Relaxed structures from a DFT study of Na on Ta's site in LiTaO3 (R3c)

They can include metastable forms and reference structures, such as a clean host or a free molecule. Learned potentials proposed many of the starting structures, and made any amorphous part.

A periodic cell (Li16NaO48Ta15, charge +2, net moment 2 μB), relaxed in DD-RSH-CAM:
80
Lattice="5.1374 -8.8982 0 -5.1374 -8.8982 0 -5.1374 -2.9661 -9.201" pbc="T T T"
Li -0.141 -11.712 -9.15
Li -7.622 -16.284 -9.097
Li -5.158 -11.883 -9.097
Ta -5.226 -6.24 -8.782
Ta -5.077 -14.819 -8.458
Ta -7.763 -10.424 -8.406
Ta -2.546 -10.392 -8.446
O -1.659 -11.798 -7.757
O -4.363 -4.295 -7.747
O -1.557 -15.071 -7.599
O -4.155 -19.407 -7.489
O -4.026 -16.055 -7.476
O -6.728 -15.103 -7.521
O -6.968 -8.859 -7.5
O -4.103 -7.146 -7.545
O -4.57 -13.295 -7.424
O -6.69 -11.665 -7.417
O -4.191 -10.602 -7.441
O -1.957 -8.858 -7.442
Li -2.525 -13.402 -7.148
Li -7.048 -13.447 -6.815
Li -0.036 -9.083 -6.774
Li -5.01 -8.882 -6.843
O -3.923 -4.09 -6.679
Ta -2.441 -16.433 -6.293
Ta -2.522 -7.398 -6.168
Ta -5.08 -11.773 -6.115
Na -0.525 -11.82 -5.988
O -2.738 -14.555 -5.327
O -1.528 -13.764 -5.286
O -3.551 -17.464 -5.19
O -6.241 -13.086 -5.16
O -3.58 -8.659 -5.205
O -6.026 -7.643 -5.2
O -3.179 -5.811 -5.202
O -3.536 -12.038 -5.056
O -5.747 -10.296 -5.141
O -0.81 -10.038 -5.1
O -0.954 -7.466 -5.134
Li -2.609 -10.275 -4.542
Li -5.125 -6.02 -4.531
Li -2.463 -18.971 -4.39
Li -0.081 -5.937 -4.43
Ta -0.068 -8.923 -3.905
Ta -5.077 -8.846 -3.854
Ta -2.481 -4.6 -3.749
Ta -2.643 -13.247 -3.643
O 0.896 -13.519 -3.006
O 1.06 -10.178 -2.969
O 0.704 -7.27 -2.951
O -2.025 -2.932 -2.97
O -1.584 -18.021 -2.899
O -4.316 -13.544 -2.896
O -1.86 -11.764 -2.858
O -4.051 -10.141 -2.909
O -4.525 -7.298 -2.903
O -1.633 -14.581 -2.77
O -1.581 -5.861 -2.836
O -1.591 -9.038 -2.735
Li -5.199 -11.739 -2.548
Li -2.503 -16.332 -2.313
Li 0.079 -11.839 -2.249
Li -2.603 -7.428 -2.144
Ta 2.548 -10.324 -1.585
Ta 0.082 -6.159 -1.553
Ta 0.001 -14.801 -1.545
Ta -2.531 -10.313 -1.517
O 1.911 -8.799 -0.692
O -0.766 -4.555 -0.679
O -0.931 -1.778 -0.659
O -1.016 -16.07 -0.602
O -0.549 -13.261 -0.586
O -3.592 -11.683 -0.632
O 1.552 -11.631 -0.605
O -0.96 -7.326 -0.577
O -3.484 -6.156 -0.622
O -0.951 -10.58 -0.517
O -3.231 -8.858 -0.525
O 1.635 -6.086 -0.542
Li 2.447 -13.376 -0.069

A periodic cell (Li16NaO48Ta15, charge -3, net moment 1 μB), relaxed in HSE06:
80
Lattice="5.1374 -8.8982 0 -5.1374 -8.8982 0 -5.1374 -2.9661 -9.201" pbc="T T T"
Li -7.644 -7.422 -9.178
Li -2.589 -7.43 -9.16
Li 0.023 -11.889 -8.944
Ta -5.131 -14.837 -8.483
Ta -7.757 -10.352 -8.494
Ta -2.543 -10.428 -8.462
Ta -5.115 -5.922 -8.478
O -4.227 -19.321 -7.68
O -1.706 -11.799 -7.658
O -4.351 -4.496 -7.676
O -4.14 -16.132 -7.487
O -6.78 -15.067 -7.495
O -1.619 -15.034 -7.477
O -4.549 -13.313 -7.47
O -6.734 -11.66 -7.499
O -4.248 -10.59 -7.522
O -1.937 -8.898 -7.452
O -7.059 -8.817 -7.528
O -4.119 -7.283 -7.514
Li -5.147 -8.882 -6.916
Li -2.612 -4.427 -6.904
Li -2.428 -13.326 -6.781
Li -0.037 -9.047 -6.775
Na 0.013 -11.88 -6.31
Ta -2.577 -16.311 -6.187
Ta -5.151 -11.835 -6.212
Ta -2.56 -7.413 -6.174
O -3.567 -17.614 -5.207
O -3.25 -14.805 -5.209
O -6.225 -13.128 -5.211
O -3.56 -12.081 -5.202
O -5.767 -10.31 -5.215
O -3.575 -8.72 -5.189
O -6.082 -7.62 -5.194
O -0.938 -7.59 -5.182
O -3.209 -5.888 -5.21
O -3.215 -3.093 -5.152
O -1.067 -13.268 -5.029
O -0.697 -10.27 -5.027
Li -2.537 -19.169 -4.555
Li -2.569 -10.415 -4.611
Li -5.126 -5.9 -4.647
Li 0.038 -5.964 -4.483
Ta -2.536 -13.373 -3.911
Ta -0.042 -8.957 -3.897
Ta -5.126 -8.888 -3.862
Ta -2.535 -4.506 -3.799
Li -0.152 -11.836 -3.59
O 0.881 -13.522 -2.989
O -1.636 -18.048 -2.918
O -4.293 -13.581 -2.948
O -1.987 -11.797 -2.921
O 1.044 -10.256 -2.943
O -4.135 -10.184 -2.9
O -4.527 -7.35 -2.914
O 0.661 -7.355 -2.907
O -1.579 -5.845 -2.916
O -1.634 -14.67 -2.799
O -1.62 -9.074 -2.798
O -1.91 -3.011 -2.789
Li -2.559 -7.428 -2.183
Li 2.531 -7.448 -2.249
Li 0.028 -3.019 -2.215
Ta -0.033 -14.803 -1.571
Ta -2.546 -10.392 -1.56
Ta 2.545 -10.411 -1.558
Ta 0.055 -5.953 -1.588
O -3.571 -11.75 -0.679
O 1.891 -8.839 -0.684
O -3.469 -6.09 -0.706
O -0.999 -16.129 -0.605
O -3.207 -8.851 -0.623
O -0.999 -7.24 -0.633
O 1.658 -6.129 -0.605
O -0.63 -4.426 -0.632
O -0.945 -1.707 -0.616
O -0.647 -13.33 -0.542
O 1.59 -11.682 -0.516
O -0.968 -10.571 -0.519
Li -0.036 -8.852 -0.007

A periodic cell (Li16NaO48Ta15, charge +4), relaxed in r2SCAN:
80
Lattice="5.1374 -8.8982 0 -5.1374 -8.8982 0 -5.1374 -2.9661 -9.201" pbc="T T T"
Li -2.551 -7.451 -9.181
Li -5.053 -11.989 -9.145
Li -2.677 -16.309 -9.006
Ta -5.154 -14.825 -8.451
Ta -2.625 -10.461 -8.51
Ta -7.466 -10.444 -8.465
Ta -5.232 -5.978 -8.519
O -4.276 -18.812 -8.273
O -1.617 -11.735 -7.71
O -2.005 -8.859 -7.63
O -4.067 -16.071 -7.456
O -4.536 -13.278 -7.506
O -4.303 -10.628 -7.543
O -7.058 -8.869 -7.451
O -4.253 -7.336 -7.495
O -6.743 -15.139 -7.43
O -1.605 -14.97 -7.406
O -6.797 -11.75 -7.337
O -4.352 -4.524 -7.305
Li -5.267 -17.52 -7.156
Li -2.575 -13.279 -7.038
Li -5.208 -8.976 -6.779
Li -2.422 -4.56 -6.761
Na 0.055 -11.179 -6.461
Ta -2.765 -7.532 -6.314
Ta -2.558 -16.314 -6.094
Ta -5.099 -11.867 -6.142
O 0.35 -13.286 -5.917
O -0.957 -8.072 -5.351
O -0.879 -9.566 -5.328
O -3.734 -3.596 -5.3
O -3.144 -14.706 -5.158
O -3.371 -12.06 -5.246
O -5.762 -10.366 -5.168
O -3.621 -8.81 -5.203
O -6.036 -7.62 -5.162
O -3.526 -17.616 -5.098
O -6.108 -13.191 -5.145
O -3.006 -6.088 -5.111
Li -5.125 -14.834 -4.606
Li -4.959 -6.091 -4.592
Li -2.597 -10.315 -4.483
Li -2.457 -19.184 -4.427
Ta -2.8 -13.264 -3.793
Ta -5.142 -8.915 -3.834
Ta -2.525 -4.551 -3.814
Ta 0.102 -8.9 -3.674
O -1.587 -14.576 -3.029
O -1.895 -11.804 -2.959
O -1.972 -2.931 -2.964
O -1.663 -18.065 -2.914
O 0.991 -10.355 -2.936
O -4.092 -10.201 -2.856
O -4.511 -7.371 -2.87
O 0.656 -7.242 -2.95
O 0.98 -13.638 -2.811
O -4.358 -13.402 -2.839
O -1.565 -9.086 -2.783
O -1.582 -5.861 -2.849
Li -2.608 -7.493 -2.468
Li 2.546 -7.482 -2.254
Li -0.084 -2.814 -2.291
Li -0.008 -11.925 -2.225
Ta -0.217 -14.808 -1.688
Ta -2.572 -10.38 -1.504
Ta 2.549 -10.433 -1.549
Ta -0.014 -5.902 -1.524
O -1.169 -16.161 -0.779
O 1.828 -8.864 -0.733
O 1.61 -6.078 -0.665
O -0.659 -13.307 -0.6
O 1.577 -11.732 -0.569
O -0.916 -10.615 -0.574
O -0.964 -7.293 -0.571
O -0.913 -1.705 -0.608
O -3.575 -11.687 -0.506
O -3.177 -8.869 -0.51
O -0.754 -4.424 -0.53
O 1.375 -15.128 -0.283
Li -0.09 -17.681 -0.096

A periodic cell (Li16NaO48Ta15, charge -1, atomic moments summing to 0.8 μB), relaxed in r2SCAN:
80
Lattice="5.1374 -8.8982 0 -5.1374 -8.8982 0 -5.1374 -2.9661 -9.201" pbc="T T T"
Li -5.155 -11.898 -9.194
Li -2.583 -7.426 -9.147
Li -0.029 -11.924 -9.033
Ta -5.148 -14.859 -8.483
Ta -2.58 -10.415 -8.489
Ta -5.09 -5.911 -8.508
Ta -7.77 -10.374 -8.435
O -1.822 -11.88 -7.744
O -4.418 -4.427 -7.685
O -4.237 -19.255 -7.627
O -1.623 -15.035 -7.561
O -4.113 -16.1 -7.477
O -6.803 -15.041 -7.537
O -4.559 -13.29 -7.518
O -4.276 -10.573 -7.532
O -1.927 -8.882 -7.499
O -7.006 -8.826 -7.515
O -4.112 -7.263 -7.528
O -6.775 -11.712 -7.426
Li -2.653 -13.415 -7.033
Li -2.631 -4.49 -7.015
Li -5.107 -8.876 -6.91
Li -0.03 -8.937 -6.788
Na -0.228 -11.665 -6.456
Ta -2.497 -16.316 -6.22
Ta -5.156 -11.844 -6.205
Ta -2.539 -7.437 -6.185
O -2.975 -14.653 -5.268
O -3.531 -17.54 -5.192
O -6.207 -13.128 -5.189
O -3.463 -12.079 -5.242
O -5.784 -10.322 -5.21
O -0.777 -10.073 -5.183
O -3.555 -8.739 -5.202
O -6.005 -7.621 -5.22
O -0.895 -7.486 -5.229
O -3.178 -5.91 -5.185
O -0.137 -13.151 -4.958
O 0.988 -12.431 -4.919
Li -2.54 -10.394 -4.616
Li 0.047 -5.985 -4.514
Li -2.522 -19.077 -4.425
Li -5.025 -6.106 -4.438
Ta -5.112 -8.92 -3.882
Ta -0.067 -8.93 -3.945
Ta -2.68 -13.313 -3.815
Ta -2.518 -4.563 -3.799
O -1.648 -18 -2.956
O -1.873 -11.778 -2.992
O 1.011 -10.219 -2.97
O 0.658 -7.246 -2.981
O -2.001 -2.893 -3.019
O -1.529 -14.585 -2.931
O -4.265 -13.485 -2.939
O -4.122 -10.233 -2.921
O -4.505 -7.372 -2.913
O -1.569 -5.856 -2.878
O -1.636 -9.033 -2.818
O 1.029 -13.597 -2.735
Li 0.031 -11.867 -2.324
Li 2.535 -7.403 -2.313
Li -2.584 -7.44 -2.169
Li -0.066 -2.957 -2.186
Ta -2.557 -10.365 -1.59
Ta 2.535 -10.352 -1.596
Ta 0.015 -14.856 -1.536
Ta 0.012 -6.03 -1.533
O -3.546 -11.749 -0.698
O 1.832 -8.799 -0.745
O -3.434 -6.152 -0.652
O -0.639 -4.419 -0.694
O -0.937 -1.726 -0.711
O -1.021 -16.184 -0.636
O -0.648 -13.332 -0.569
O 1.558 -11.678 -0.611
O -0.922 -10.611 -0.616
O -3.197 -8.865 -0.594
O -0.961 -7.304 -0.573
O 1.683 -6.099 -0.647
Li -2.498 -4.428 -0.035

A periodic cell (Li16NaO48Ta15, charge -3, net moment 1 μB), relaxed in DD-RSH-CAM:
80
Lattice="5.1374 -8.8982 0 -5.1374 -8.8982 0 -5.1374 -2.9661 -9.201" pbc="T T T"
Li -7.641 -7.422 -9.191
Li -2.586 -7.432 -9.174
Li 0.025 -11.888 -8.937
Ta -5.132 -14.836 -8.487
Ta -7.755 -10.353 -8.493
Ta -2.553 -10.431 -8.464
Ta -5.112 -5.925 -8.483
O -4.217 -19.331 -7.684
O -1.706 -11.786 -7.666
O -4.364 -4.501 -7.68
O -4.124 -16.107 -7.489
O -6.767 -15.092 -7.499
O -1.6 -15.043 -7.468
O -4.577 -13.31 -7.477
O -6.737 -11.645 -7.486
O -4.239 -10.607 -7.518
O -7.074 -8.816 -7.528
O -4.112 -7.272 -7.513
O -1.952 -8.908 -7.447
Li -5.146 -8.886 -6.929
Li -2.62 -4.436 -6.924
Li -2.412 -13.318 -6.792
Li -0.035 -9.065 -6.787
Na -0.001 -11.878 -6.31
Ta -2.577 -16.309 -6.19
Ta -5.157 -11.848 -6.204
Ta -2.558 -7.414 -6.179
O -3.576 -17.596 -5.21
O -3.233 -14.808 -5.206
O -6.223 -13.12 -5.206
O -3.565 -12.095 -5.205
O -5.751 -10.315 -5.213
O -3.579 -8.7 -5.186
O -6.094 -7.633 -5.193
O -0.95 -7.602 -5.178
O -3.188 -5.883 -5.219
O -3.245 -3.073 -5.132
O -1.072 -13.261 -5.009
O -0.69 -10.269 -5.004
Li -5.12 -5.891 -4.655
Li -2.537 -19.151 -4.556
Li -2.566 -10.419 -4.62
Li 0.053 -5.977 -4.48
Ta -2.54 -13.373 -3.91
Ta -0.041 -8.953 -3.897
Ta -5.127 -8.89 -3.868
Ta -2.521 -4.513 -3.802
Li -0.171 -11.836 -3.577
O 0.899 -13.544 -2.999
O -1.623 -18.063 -2.92
O -4.284 -13.595 -2.937
O -2.007 -11.793 -2.926
O -4.125 -10.162 -2.898
O 1.054 -10.237 -2.945
O -4.549 -7.353 -2.914
O 0.647 -7.352 -2.9
O -1.573 -5.834 -2.906
O -1.634 -14.652 -2.79
O -1.602 -9.082 -2.786
O -1.926 -3.017 -2.787
Li 2.528 -7.447 -2.255
Li -2.552 -7.429 -2.18
Li 0.028 -3.027 -2.216
Ta -0.036 -14.807 -1.574
Ta -2.547 -10.389 -1.564
Ta 2.546 -10.41 -1.565
Ta 0.058 -5.955 -1.586
O -3.576 -11.736 -0.68
O 1.908 -8.839 -0.688
O -3.479 -6.105 -0.705
O -1.006 -16.107 -0.602
O -3.188 -8.852 -0.618
O -1.003 -7.226 -0.628
O 1.644 -6.139 -0.599
O -0.616 -4.432 -0.629
O -0.958 -1.726 -0.613
O -0.626 -13.331 -0.542
O 1.585 -11.661 -0.514
O -0.983 -10.585 -0.515
Li -0.041 -8.85 -0.016

A periodic cell (Li16NaO48Ta15, charge -1, atomic moments summing to 0.8 μB), relaxed in r2SCAN:
80
Lattice="5.1374 -8.8982 0 -5.1374 -8.8982 0 -5.1374 -2.9661 -9.201" pbc="T T T"
Li -7.666 -16.315 -9.187
Li -7.686 -7.422 -9.144
Li 0.063 -11.862 -9.032
Ta -5.112 -14.825 -8.485
Ta -7.749 -10.351 -8.508
Ta -5.099 -5.928 -8.488
Ta -2.547 -10.435 -8.435
O -4.229 -19.403 -7.686
O -4.209 -4.537 -7.749
O -1.756 -11.836 -7.633
O -6.709 -11.683 -7.566
O -4.122 -16.164 -7.536
O -6.758 -15.092 -7.513
O -1.615 -15.025 -7.497
O -4.54 -13.308 -7.479
O -4.264 -10.549 -7.51
O -7.063 -8.825 -7.534
O -4.115 -7.319 -7.533
O -1.881 -8.903 -7.432
Li -5.072 -17.823 -6.995
Li -7.604 -13.379 -7.024
Li -5.176 -8.883 -6.905
Li -2.525 -13.359 -6.786
Na -0.065 -12.163 -6.46
Ta -2.563 -16.279 -6.19
Ta -5.174 -11.803 -6.222
Ta -2.582 -7.441 -6.205
O -6.366 -13.053 -5.266
O -3.567 -17.608 -5.193
O -3.349 -14.832 -5.233
O -1.166 -13.441 -5.183
O -3.596 -12.081 -5.188
O -5.807 -10.287 -5.222
O -3.577 -8.742 -5.2
O -0.938 -7.713 -5.198
O -6.069 -7.607 -5.202
O -3.222 -5.851 -5.249
O 1.188 -11.362 -4.943
O -0.007 -10.739 -4.904
Li -0.005 -14.807 -4.61
Li 0.002 -5.864 -4.522
Li -2.47 -19.107 -4.437
Li -2.753 -10.437 -4.431
Ta -2.507 -13.393 -3.949
Ta -5.137 -8.866 -3.881
Ta 0.077 -8.799 -3.807
Ta -2.555 -4.556 -3.817
O -4.329 -13.602 -2.981
O 0.859 -13.525 -2.986
O -1.932 -11.813 -2.975
O -1.629 -9.184 -3.022
O -1.638 -18.005 -2.906
O -4.142 -10.222 -2.946
O -4.486 -7.348 -2.927
O 0.718 -7.332 -2.878
O -1.599 -5.838 -2.943
O -2.011 -2.922 -2.94
O -1.633 -14.695 -2.819
O 0.987 -10.104 -2.736
Li -0.018 -11.832 -2.319
Li 0.003 -3.001 -2.307
Li -2.546 -7.477 -2.199
Li 2.592 -7.414 -2.167
Ta -0.023 -14.832 -1.586
Ta -2.577 -10.429 -1.596
Ta 2.58 -10.362 -1.534
Ta 0.073 -5.872 -1.532
O -3.561 -11.812 -0.738
O -3.173 -8.846 -0.714
O 1.907 -8.796 -0.654
O -0.992 -7.245 -0.702
O -3.463 -6.092 -0.697
O -0.995 -16.139 -0.591
O -0.624 -13.285 -0.623
O 1.598 -11.693 -0.565
O -0.936 -10.604 -0.613
O 1.672 -6.077 -0.582
O -0.696 -4.385 -0.65
O -0.887 -1.688 -0.631
Li -0.048 -8.848 -0.034
